Relaxed structures: PtNiSi2

Films of PtNiSi2 were cut with (010) or (100) faces. Each has the bulk's composition, and bare surfaces. Indices refer to the conventional cell of the ordered crystal (Pmn21). The in-plane lattice was held at the bulk's, and all atoms relaxed.

The (010) surface of PtNiSi2 (Pmn21), 10.7 Å film, relaxed in PBEsol (VASP):
16
Lattice="5.7587 0 0 0 3.4971 0 0 0 22.8439" pbc="T T F"
Si 2.274 1.749 6.638
Pt 4.629 1.749 7.371
Ni 1.125 0 7.529
Si 3.379 0 8.269
Si 0.445 1.749 9.132
Pt 1.873 0 10.117
Ni 4.015 1.749 10.105
Si 5.294 0 10.985
Si 2.415 1.749 11.859
Ni 1.136 0 12.739
Pt 4.752 1.749 12.727
Si 3.325 0 13.711
Si 0.499 1.749 14.575
Ni 4.004 1.749 15.315
Pt 1.75 0 15.473
Si 5.154 0 16.206
